Crystal record: Ru2NiGe2Si (P3m1)

This crystal was modelled from Co2NiGe2Si (P3m1; itself made from Ni2Ge by substitution) by replacing Co by Ru.

How was it computed?
PBEsol: plane-wave DFT (VASP), gave the structure
MACE-MPA-0: machine-learned potential, relaxed for itself

Computing times, on virtual CPUs of a shared server
Method | k-points | One run
PBEsol (VASP) | 11×11×8 | 2.2 min on 1 CPU
r2SCAN (VASP) | 11×11×8 | 2.4 min on 4 CPUs
MACE-MPA-0 | n/a | under 1 s on 1 CPU
One run is the wall time to compute the 6-atom cell from scratch, at fixed geometry with those k-points, plus any analysis of its bands, orbitals and charges, which differs between methods.

A machine-learned potential finds that this structure, once disturbed, distorts and gains at least 24 meV per atom. The density of states is a broadened average over interpolated bands, and can be 20% or more from the value at the Fermi level itself. The properties listed below are for a state with no moment on Ni.

Where are the atoms?
The crystal is trigonal, P3m1 (No. 156), with a = 4.163 Å, c = 5.171 Å. Its sites are Si 1a (0, 0, 0.513); Ru 1c (2/3, 1/3, 0.342), 1a (0, 0, 0.013); Ni 1b (1/3, 2/3, 0.647); Ge 1c (2/3, 1/3, 0.821), 1b (1/3, 2/3, 0.164).

What does the calculation predict?
Method | Formation energy (eV/atom) | Volume per atom (Å³) | Bulk modulus (GPa) | Density of states at E_F (states/eV per atom)
PBEsol | −0.245 | 12.94 | n/a | 0.96
MACE-MPA-0 | −0.204 | 13.21 | 201 | n/a

It has no band gap in PBEsol, and the states at the Fermi level are mainly Ru d and Ni d.

What is known of its stability?
At 0 K, MACE-MPA-0 finds no imaginary vibration in a supercell of 48 atoms.